Relaxed structures: Fe2P

The amount of Ni in Fe2P was varied, by putting it in place of one Fe atom (15-fold site) in cells of 27, 18 and 9 atoms. In each cell the atoms and the lattice relaxed.

Ni substituting for Fe (15-fold site) in Fe2P (P-62m), 5.56% Ni, spin-polarized, relaxed in PBEsol (VASP):
27
Lattice="-5.723 0 -3.3991 2.8621 4.9448 -3.4001 2.8621 -4.9448 -3.4001" pbc="T T T"
P -0.033 0 -8.499
P -0.002 -3.304 -6.792
P 2.868 -1.642 -6.8
Fe -0.737 -1.27 -6.788
Fe 1.476 0 -6.839
Fe -0.737 1.27 -6.788
P 2.868 1.642 -6.8
P -0.002 3.304 -6.792
Fe -1.754 -2.892 -5.101
Fe 1.196 -2.009 -5.103
Fe -2.345 0 -5.093
P 0.012 0 -5.105
Fe 3.376 0 -5.104
Fe 1.196 2.009 -5.103
Fe -1.754 2.892 -5.101
Fe 2.123 -3.67 -3.412
P 2.861 -1.638 -3.406
Fe -0.738 -1.275 -3.4
Fe -4.246 0 -3.353
Fe 1.468 0 -3.405
Fe -0.738 1.275 -3.4
P 2.861 1.638 -3.406
Fe 2.123 3.67 -3.412
Fe 1.178 -2.02 -1.696
Ni -2.273 0 -1.701
P 0.039 0 -1.695
Fe 1.178 2.02 -1.696

Ni substituting for Fe (15-fold site) in Fe2P (P-62m), 8.33% Ni, spin-polarized, relaxed in PBEsol (VASP):
{"group": "Amm2", "cell": {"a": 6.796, "b": 9.898, "c": 5.723}, "sites": [["Fe", "2b", 0.5, 0, 0.5934], ["Fe", "4c", 0.2475, 0, 0.2582], ["Fe", "4d", 0, 0.206, 0.2032], ["Fe", "4e", 0.5, 0.2044, 0.1994], ["Fe", "8f", 0.2489, 0.1285, 0.8704], ["Ni", "2a", 0, 0, 0.5998], ["P", "2a", 0, 0, 0.0026], ["P", "2b", 0.5, 0, 0.0025], ["P", "8f", 0.2524, 0.1661, 0.4996]]}

Ni substituting for Fe (15-fold site) in Fe2P (P-62m), 16.7% Ni, spin-polarized, relaxed in PBEsol (VASP):
9
Lattice="0 0 3.3871 5.7311 0 0 -2.8655 4.9582 0" pbc="T T T"
Fe 1.49 0 0
Fe 4.982 1.271 0
P 2.858 1.65 0
P -0.008 3.308 0
Fe 2.116 3.687 0
P 0.038 0 1.694
Ni 3.448 0 1.694
Fe 1.134 2.04 1.694
Fe 3.999 2.918 1.694
